Computed properties of Zr4V2Ge5 (Ibam)

Zr4V2Ge5 was modelled from Ti4V2Ge5 (Ibam) by replacing Ti by Zr.

How was it computed?
We optimised the atoms and lattice with plane-wave r2SCAN, keeping the symmetry. For comparison we relaxed it with PBEsol and the machine-learned potential PET-OMat-S.

Computing times, on virtual CPUs of a shared Intel Xeon server
Method | k-points | One run
r2SCAN | 7×7×7 | 4.2 min on 4 CPUs
PBEsol | 7×7×7 | 2.3 min on 4 CPUs
r2SCAN+rVV10 | 7×7×7 | 2.3 min on 4 CPUs
PET-OMat-S | n/a | under 1 s on 1 CPU
One run is the wall time to compute the 22-atom cell from scratch, at fixed geometry with those k-points, plus any analysis of its bands, orbitals and charges, which differs between methods.

The density of states is a broadened average over interpolated bands, and can be 20% or more from the value at the Fermi level itself.

What does the calculation predict?
Property | Method and value
Formation energy (eV/atom) | r2SCAN gives −0.749, PBEsol gives −0.773, PET-OMat-S gives −0.700
Volume per atom (Å³) | r2SCAN gives 17.27, PBEsol gives 16.84, PET-OMat-S gives 17.50
Bulk modulus (GPa) | PET-OMat-S gives 129
Density of states within 0.4 eV of E_F (states/eV per atom) | r2SCAN gives 0.53, PBEsol gives 0.56

It has no band gap in r2SCAN, and the states at the Fermi level are mainly Zr d and V d.

What is known of its stability?
At 0 K, PET-OMat-S finds no imaginary vibration in a supercell of 44 atoms.

Where are the atoms?
data_Zr4V2Ge5
_symmetry_space_group_name_H-M 'Ibam'
_symmetry_Int_Tables_number 72
_cell_length_a 8.25
_cell_length_b 17.354
_cell_length_c 5.308
_cell_angle_alpha 90
_cell_angle_beta 90
_cell_angle_gamma 90
loop_
_atom_site_label
_atom_site_fract_x
_atom_site_fract_y
_atom_site_fract_z
Zr1 0.3907 0.3547 0
Zr2 0.27 0.0608 0
V1 0 0.305 0.25
Ge1 0 0 0.25
Ge2 0.0977 0.421 0
Ge3 0.2044 0.2143 0